Relaxed structures: Mg3P2

Films of Mg3P2 with (11-20) faces were cut to different thicknesses. Each has the bulk's composition, and bare surfaces. The in-plane lattice was held at the bulk's, and all atoms relaxed.

The (11-20) surface of Mg3P2 (P-3m1), 6.2 Å film, relaxed in PBEsol:
15
Lattice="6.4852 0 0 0 7.1658 0 0 0 17.1372" pbc="T T F"
P 4.908 1.352 6.38
P 1.578 5.813 6.38
Mg 2.295 1.064 6.462
Mg 4.191 6.102 6.462
Mg 0 3.583 6.885
Mg 0 0 8.569
P 1.543 2.343 8.569
Mg 4.149 2.301 8.569
P 4.942 4.822 8.569
Mg 2.336 4.865 8.569
Mg 0 3.583 10.253
Mg 2.295 1.064 10.675
Mg 4.191 6.102 10.675
P 4.908 1.352 10.757
P 1.578 5.813 10.757

The (11-20) surface of Mg3P2 (P-3m1), 8.3 Å film, relaxed in PBEsol:
20
Lattice="6.4852 0 0 0 7.1658 0 0 0 19.2058" pbc="T T F"
P 4.953 1.306 6.412
P 1.532 5.86 6.412
Mg 2.35 1.102 6.488
Mg 4.135 6.064 6.488
Mg 0 3.583 6.914
Mg 0 0 8.309
P 1.541 2.344 8.534
Mg 4.18 2.375 8.538
Mg 2.305 4.791 8.538
P 4.944 4.821 8.534
Mg 2.305 1.208 10.668
P 4.944 1.239 10.672
P 1.541 5.927 10.672
Mg 4.18 5.958 10.668
Mg 0 3.583 10.897
Mg 0 0 12.292
Mg 4.135 2.481 12.718
Mg 2.35 4.685 12.718
P 1.532 2.277 12.794
P 4.953 4.889 12.794

The (11-20) surface of Mg3P2 (P-3m1), 10.3 Å film, relaxed in PBEsol:
25
Lattice="6.4852 0 0 0 7.1658 0 0 0 21.2744" pbc="T T F"
P 4.941 1.314 6.4
P 1.544 5.852 6.4
Mg 2.332 1.092 6.483
Mg 4.153 6.074 6.483
Mg 0 3.583 6.899
Mg 0 0 8.381
Mg 4.164 2.347 8.54
P 1.532 2.364 8.547
Mg 2.321 4.818 8.54
P 4.953 4.802 8.547
Mg 2.277 1.145 10.637
P 4.971 1.235 10.637
Mg 0 3.583 10.637
P 1.514 5.931 10.637
Mg 4.208 6.02 10.637
Mg 4.164 2.347 12.735
P 1.532 2.364 12.727
Mg 2.321 4.818 12.735
P 4.953 4.802 12.727
Mg 0 0 12.894
Mg 0 3.583 14.375
Mg 2.332 1.092 14.792
Mg 4.153 6.074 14.792
P 4.941 1.314 14.875
P 1.544 5.852 14.875
